Orthorhombic Ca2Au3InAl2Ga2 from first principles

This crystal was modelled from Ca2Au3InGa4 (P-4m2) by replacing 50% of the Ga by Al in an ordered pattern.

Method
The geometry is from r2SCAN (VASP, 450 eV cutoff) under symmetry constraints. Values from the machine-learned potential PET-OMat-S follow a separate relaxation.

Computing times, on virtual CPUs of a shared AMD EPYC server
Method | k-points | One run
r2SCAN (VASP) | 6×6×6 | not given
r2SCAN (GPAW) | 6×6×6 | 2 h on 8 CPUs
PET-OMat-S | n/a | under 1 s on 1 CPU
One run is the wall time to compute the 20-atom cell from scratch, at fixed geometry with those k-points, plus any analysis of its bands, orbitals and charges, which differs between methods.

The density of states is a broadened average over interpolated bands, and can be 20% or more from the value at the Fermi level itself.

Structure
The crystal is orthorhombic (I212121). Its primitive cell in extended XYZ format, in Å:
20
Lattice="-4.3206 4.3206 0 -4.3216 -4.3216 0 4.3211 0.0005 11.1102" pbc="T T T"
Ca -4.321 -2.161 2.855
Ca -4.321 2.16 2.864
Ca 2.161 0 8.246
Ca -2.161 0 8.255
Al -2.192 -2.13 5.555
Al -2.129 2.129 5.555
Al 0 2.161 9.52
Al -2.161 0 1.591
Ga -0.034 0.034 5.555
Ga -4.287 -0.035 5.555
Ga 0 -2.161 9.424
Ga -6.482 -0.001 1.686
In -2.213 -2.213 0
In -6.429 -2.109 0
Au -0.045 -0.045 0
Au -4.276 0.045 0
Au 0 2.161 7.053
Au 0 -2.161 6.919
Au -6.482 -0.001 4.191
Au -2.161 0 4.057

Properties
Property | r2SCAN | PET-OMat-S
Formation energy (eV/atom) | −0.594 | −0.531
Volume per atom (Å³) | 20.74 | 21.35
Bulk modulus (GPa) | n/a | 69
Density of states within 0.4 eV of E_F (states/eV per atom) | 0.38 | n/a

It has no band gap in r2SCAN.

Stability
At 0 K, PET-OMat-S finds no imaginary vibration in a supercell of 80 atoms.